Crystal record: Ba4SeS5 (Cm)

Ba4SeS5 was modelled from Ba2Se3 (Cmc21) by replacing 83.3% of the Se by S in an ordered pattern.

r2SCAN: meta-GGA DFT (our DFT code), gave the structure
HSE06: hybrid DFT (our DFT code), at the r2SCAN geometry
PBEsol: plane-wave DFT (our DFT code), relaxed for itself
DD-r2SCANH: dielectric-dependent hybrid DFT (VASP), at the r2SCAN geometry

Computing times, on virtual CPUs of a shared Intel Xeon server
Method | k-points | One run
r2SCAN (our DFT code) | 4×4×3 | 1.9 min on 1 CPU
PBEsol (our DFT code) | 4×4×3 | 65 s on 1 CPU
HSE06 (our DFT code) | 2×2×2 | 59 s on 1 CPU
DD-r2SCANH (VASP) | 2×2×2 | not given
One run is the wall time to compute the 10-atom cell from scratch, at fixed geometry with those k-points, plus any analysis of its bands, orbitals and charges, which differs between methods. One run of DD-r2SCANH (VASP) leaves out the run for its permittivity.

The formation energy's elemental references include the S8 molecule. DD-r2SCANH is a dielectric-dependent global hybrid on r2SCAN, whose share of exact exchange is 1/ε∞. By the cell's electronic permittivity in r2SCAN, 1/ε∞ is 18.1%.

Monoclinic, Cm (No. 8), with a = 8.914 Å, b = 8.298 Å, c = 8.189 Å, β = 90.6°
S 2a (0.903, 0, 0.817), 2a (0.103, 0, 0.315), 2a (0.700, 0, 0.255), 2a (0.302, 0, 0.754), 2a (0.540, 0, 0.730)
Se 2a (0.441, 0, 0.227)
Ba 4b (0.363, 0.265, 0.501), 4b (0.142, 0.240, 0.995)

Ba has 6 S at 3.07 to 3.53 and 1 Se at 3.22 to 3.40 Å.

At 0 K, r2SCAN finds no imaginary vibration at the zone centre. Its r2SCAN energy of mixing from Ba2Se3 and Ba2S3 in the Cmc21 structure is +4 meV/atom.

Property | Method and value
Band gap (eV) | r2SCAN gives 2.15, HSE06 gives 2.64, PBEsol gives 1.54, DD-r2SCANH gives 3.16
Formation energy (eV/atom) | r2SCAN gives −1.877, PBEsol gives −1.664
Volume per atom (Å³) | r2SCAN gives 30.29, PBEsol gives 28.59
Mean static permittivity | r2SCAN gives 17.8, PBEsol gives 19.6
Bulk modulus (GPa) | PBEsol gives 40
Harmonic-mean electron mass (m_e) | r2SCAN gives 0.509, PBEsol gives 0.482

In r2SCAN the gap is indirect; the valence edge is mainly S p; the conduction edge is mainly Ba d.